Relaxed structures: NbRu2Zn

In NbRu2Zn, every Zn atom was replaced by Li, Mg or In. Each began in the structure of NbRu2Zn, and the atoms and the lattice relaxed within its symmetry.

NbRu2Zn (Fm-3m), relaxed in PBEsol (VASP):
{"group": "Fm-3m", "cell": {"a": 6.113}, "sites": [["Nb", "4a", 0, 0, 0], ["Ru", "8c", 0.25, 0.25, 0.25], ["Zn", "4b", 0, 0, 0.5]]}

NbRu2Zn (Fm-3m), relaxed in LDA (Quantum ESPRESSO):
{"group": "Fm-3m", "cell": {"a": 6.067}, "sites": [["Nb", "4a", 0, 0, 0], ["Ru", "8c", 0.25, 0.25, 0.25], ["Zn", "4b", 0, 0, 0.5]]}

NbRu2Zn (Fm-3m), relaxed in r2SCAN-L (VASP):
{"group": "Fm-3m", "cell": {"a": 6.177}, "sites": [["Nb", "4a", 0, 0, 0], ["Ru", "8c", 0.25, 0.25, 0.25], ["Zn", "4b", 0, 0, 0.5]]}

NbRu2Zn (Fm-3m), relaxed in HSE06 (VASP):
{"group": "Fm-3m", "cell": {"a": 6.132}, "sites": [["Nb", "4a", 0, 0, 0], ["Ru", "8c", 0.25, 0.25, 0.25], ["Zn", "4b", 0, 0, 0.5]]}

NbRu2Zn (Fm-3m), relaxed in vdW-DF-cx (SIESTA):
{"group": "Fm-3m", "cell": {"a": 6.133}, "sites": [["Nb", "4a", 0, 0, 0], ["Ru", "8c", 0.25, 0.25, 0.25], ["Zn", "4b", 0, 0, 0.5]]}

NbRu2Li (Fm-3m), relaxed in PBEsol (VASP):
{"group": "Fm-3m", "cell": {"a": 6.037}, "sites": [["Li", "4b", 0, 0, 0.5], ["Nb", "4a", 0, 0, 0], ["Ru", "8c", 0.25, 0.25, 0.25]]}

NbRu2Li (Fm-3m), relaxed in LDA (Quantum ESPRESSO):
{"group": "Fm-3m", "cell": {"a": 5.99}, "sites": [["Li", "4b", 0, 0, 0.5], ["Nb", "4a", 0, 0, 0], ["Ru", "8c", 0.25, 0.25, 0.25]]}

NbRu2Li (Fm-3m), relaxed in r2SCAN-L (VASP):
{"group": "Fm-3m", "cell": {"a": 6.106}, "sites": [["Li", "4b", 0, 0, 0.5], ["Nb", "4a", 0, 0, 0], ["Ru", "8c", 0.25, 0.25, 0.25]]}

NbRu2Li (Fm-3m), relaxed in HSE06 (VASP):
{"group": "Fm-3m", "cell": {"a": 6.042}, "sites": [["Li", "4b", 0, 0, 0.5], ["Nb", "4a", 0, 0, 0], ["Ru", "8c", 0.25, 0.25, 0.25]]}

NbRu2Mg (Fm-3m), relaxed in PBEsol (VASP):
{"group": "Fm-3m", "cell": {"a": 6.195}, "sites": [["Mg", "4b", 0, 0, 0.5], ["Nb", "4a", 0, 0, 0], ["Ru", "8c", 0.25, 0.25, 0.25]]}

NbRu2Mg (Fm-3m), relaxed in LDA (Quantum ESPRESSO):
{"group": "Fm-3m", "cell": {"a": 6.147}, "sites": [["Mg", "4b", 0, 0, 0.5], ["Nb", "4a", 0, 0, 0], ["Ru", "8c", 0.25, 0.25, 0.25]]}

NbRu2Mg (Fm-3m), relaxed in r2SCAN (GPAW):
{"group": "Fm-3m", "cell": {"a": 6.234}, "sites": [["Mg", "4b", 0, 0, 0.5], ["Nb", "4a", 0, 0, 0], ["Ru", "8c", 0.25, 0.25, 0.25]]}

NbRu2Mg (Fm-3m), relaxed in r2SCAN-L (VASP):
{"group": "Fm-3m", "cell": {"a": 6.25}, "sites": [["Mg", "4b", 0, 0, 0.5], ["Nb", "4a", 0, 0, 0], ["Ru", "8c", 0.25, 0.25, 0.25]]}

NbRu2Mg (Fm-3m), relaxed in HSE06 (VASP):
{"group": "Fm-3m", "cell": {"a": 6.197}, "sites": [["Mg", "4b", 0, 0, 0.5], ["Nb", "4a", 0, 0, 0], ["Ru", "8c", 0.25, 0.25, 0.25]]}

NbRu2In (Fm-3m), relaxed in PBEsol (VASP):
{"group": "Fm-3m", "cell": {"a": 6.305}, "sites": [["In", "4b", 0, 0, 0.5], ["Nb", "4a", 0, 0, 0], ["Ru", "8c", 0.25, 0.25, 0.25]]}

NbRu2In (Fm-3m), relaxed in LDA (Quantum ESPRESSO):
{"group": "Fm-3m", "cell": {"a": 6.258}, "sites": [["In", "4b", 0, 0, 0.5], ["Nb", "4a", 0, 0, 0], ["Ru", "8c", 0.25, 0.25, 0.25]]}

NbRu2In (Fm-3m), relaxed in r2SCAN-L (VASP):
{"group": "Fm-3m", "cell": {"a": 6.37}, "sites": [["In", "4b", 0, 0, 0.5], ["Nb", "4a", 0, 0, 0], ["Ru", "8c", 0.25, 0.25, 0.25]]}

NbRu2In (Fm-3m), relaxed in HSE06 (VASP):
{"group": "Fm-3m", "cell": {"a": 6.312}, "sites": [["In", "4b", 0, 0, 0.5], ["Nb", "4a", 0, 0, 0], ["Ru", "8c", 0.25, 0.25, 0.25]]}

NbRu2In (Fm-3m), relaxed in vdW-DF-cx (SIESTA):
{"group": "Fm-3m", "cell": {"a": 6.335}, "sites": [["In", "4b", 0, 0, 0.5], ["Nb", "4a", 0, 0, 0], ["Ru", "8c", 0.25, 0.25, 0.25]]}

NbRu2Li (Fm-3m), held on the lattice of NbRu2Zn, relaxed in PBEsol (VASP):
{"group": "Fm-3m", "cell": {"a": 6.113}, "sites": [["Li", "4b", 0, 0, 0.5], ["Nb", "4a", 0, 0, 0], ["Ru", "8c", 0.25, 0.25, 0.25]]}

NbRu2Li (Fm-3m), held on the lattice of NbRu2Zn, relaxed in LDA (Quantum ESPRESSO):
{"group": "Fm-3m", "cell": {"a": 6.067}, "sites": [["Li", "4b", 0, 0, 0.5], ["Nb", "4a", 0, 0, 0], ["Ru", "8c", 0.25, 0.25, 0.25]]}

NbRu2Li (Fm-3m), held on the lattice of NbRu2Zn, relaxed in r2SCAN (GPAW):
{"group": "Fm-3m", "cell": {"a": 6.151}, "sites": [["Li", "4b", 0, 0, 0.5], ["Nb", "4a", 0, 0, 0], ["Ru", "8c", 0.25, 0.25, 0.25]]}

NbRu2Li (Fm-3m), held on the lattice of NbRu2Zn, relaxed in r2SCAN-L (VASP):
{"group": "Fm-3m", "cell": {"a": 6.177}, "sites": [["Li", "4b", 0, 0, 0.5], ["Nb", "4a", 0, 0, 0], ["Ru", "8c", 0.25, 0.25, 0.25]]}

NbRu2Li (Fm-3m), held on the lattice of NbRu2Zn, relaxed in HSE06 (VASP):
{"group": "Fm-3m", "cell": {"a": 6.132}, "sites": [["Li", "4b", 0, 0, 0.5], ["Nb", "4a", 0, 0, 0], ["Ru", "8c", 0.25, 0.25, 0.25]]}
